Relaxed structures: Al2SeS

Hydrostatic pressure was applied to Al2SeS. The atoms and the lattice relaxed at each pressure.

Al2SeS (R3m), relaxed in LDA (CP2K):
{"group": "R3m", "cell": {"a": 3.606, "c": 47.57}, "sites": [["Al", "3a", 0, 0, 0.4451], ["Al", "3a", 0, 0, 0.4988], ["Al", "3a", 0, 0, 0.9451], ["Al", "3a", 0, 0, 0.9988], ["S", "3a", 0, 0, 0.0902], ["S", "3a", 0, 0, 0.187], ["Se", "3a", 0, 0, 0.5865], ["Se", "3a", 0, 0, 0.6908]]}

Al2SeS (R3m), at 1.5 GPa, relaxed in PBE+D3(BJ) (VASP):
{"group": "R3m", "cell": {"a": 3.607, "c": 46.71}, "sites": [["Al", "3a", 0, 0, 0.4446], ["Al", "3a", 0, 0, 0.4993], ["Al", "3a", 0, 0, 0.9447], ["Al", "3a", 0, 0, 0.9992], ["S", "3a", 0, 0, 0.0892], ["S", "3a", 0, 0, 0.188], ["Se", "3a", 0, 0, 0.5852], ["Se", "3a", 0, 0, 0.6921]]}

Al2SeS (R3m), at 1.5 GPa, relaxed in r2SCAN+rVV10 (VASP):
{"group": "R3m", "cell": {"a": 3.625, "c": 47.102}, "sites": [["Al", "3a", 0, 0, 0.4446], ["Al", "3a", 0, 0, 0.4992], ["Al", "3a", 0, 0, 0.9448], ["Al", "3a", 0, 0, 0.9992], ["S", "3a", 0, 0, 0.09], ["S", "3a", 0, 0, 0.1872], ["Se", "3a", 0, 0, 0.5862], ["Se", "3a", 0, 0, 0.6912]]}

Al2SeS (R3m), at 1.5 GPa, relaxed in LDA (CP2K):
{"group": "R3m", "cell": {"a": 3.579, "c": 46.327}, "sites": [["Al", "3a", 0, 0, 0.4445], ["Al", "3a", 0, 0, 0.4993], ["Al", "3a", 0, 0, 0.9446], ["Al", "3a", 0, 0, 0.9994], ["S", "3a", 0, 0, 0.0889], ["S", "3a", 0, 0, 0.1882], ["Se", "3a", 0, 0, 0.5852], ["Se", "3a", 0, 0, 0.6922]]}

Al2SeS (R3m), at 3 GPa, relaxed in PBE+D3(BJ) (VASP):
{"group": "R3m", "cell": {"a": 3.58, "c": 45.938}, "sites": [["Al", "3a", 0, 0, 0.4443], ["Al", "3a", 0, 0, 0.4996], ["Al", "3a", 0, 0, 0.9444], ["Al", "3a", 0, 0, 0.9995], ["S", "3a", 0, 0, 0.0884], ["S", "3a", 0, 0, 0.1888], ["Se", "3a", 0, 0, 0.5844], ["Se", "3a", 0, 0, 0.6929]]}

Al2SeS (R3m), at 3 GPa, relaxed in r2SCAN+rVV10 (VASP):
{"group": "R3m", "cell": {"a": 3.601, "c": 46.286}, "sites": [["Al", "3a", 0, 0, 0.4443], ["Al", "3a", 0, 0, 0.4995], ["Al", "3a", 0, 0, 0.9444], ["Al", "3a", 0, 0, 0.9995], ["S", "3a", 0, 0, 0.0892], ["S", "3a", 0, 0, 0.188], ["Se", "3a", 0, 0, 0.5853], ["Se", "3a", 0, 0, 0.692]]}

Al2SeS (R3m), at 3 GPa, relaxed in LDA (CP2K):
{"group": "R3m", "cell": {"a": 3.554, "c": 45.58}, "sites": [["Al", "3a", 0, 0, 0.4442], ["Al", "3a", 0, 0, 0.4996], ["Al", "3a", 0, 0, 0.9443], ["Al", "3a", 0, 0, 0.9997], ["S", "3a", 0, 0, 0.0882], ["S", "3a", 0, 0, 0.189], ["Se", "3a", 0, 0, 0.5844], ["Se", "3a", 0, 0, 0.693]]}

Al2SeS (R3m), at 4.5 GPa, relaxed in PBE+D3(BJ) (VASP):
{"group": "R3m", "cell": {"a": 3.555, "c": 45.374}, "sites": [["Al", "3a", 0, 0, 0.4441], ["Al", "3a", 0, 0, 0.4998], ["Al", "3a", 0, 0, 0.9442], ["Al", "3a", 0, 0, 0.9997], ["S", "3a", 0, 0, 0.0878], ["S", "3a", 0, 0, 0.1893], ["Se", "3a", 0, 0, 0.5838], ["Se", "3a", 0, 0, 0.6935]]}

Al2SeS (R3m), at 4.5 GPa, relaxed in r2SCAN+rVV10 (VASP):
{"group": "R3m", "cell": {"a": 3.578, "c": 45.69}, "sites": [["Al", "3a", 0, 0, 0.4441], ["Al", "3a", 0, 0, 0.4997], ["Al", "3a", 0, 0, 0.9442], ["Al", "3a", 0, 0, 0.9997], ["S", "3a", 0, 0, 0.0886], ["S", "3a", 0, 0, 0.1886], ["Se", "3a", 0, 0, 0.5847], ["Se", "3a", 0, 0, 0.6926]]}

Al2SeS (R3m), at 4.5 GPa, relaxed in LDA (CP2K):
{"group": "R3m", "cell": {"a": 3.53, "c": 45.04}, "sites": [["Al", "3a", 0, 0, 0.444], ["Al", "3a", 0, 0, 0.4998], ["Al", "3a", 0, 0, 0.9441], ["Al", "3a", 0, 0, 0.9999], ["S", "3a", 0, 0, 0.0876], ["S", "3a", 0, 0, 0.1895], ["Se", "3a", 0, 0, 0.5838], ["Se", "3a", 0, 0, 0.6936]]}
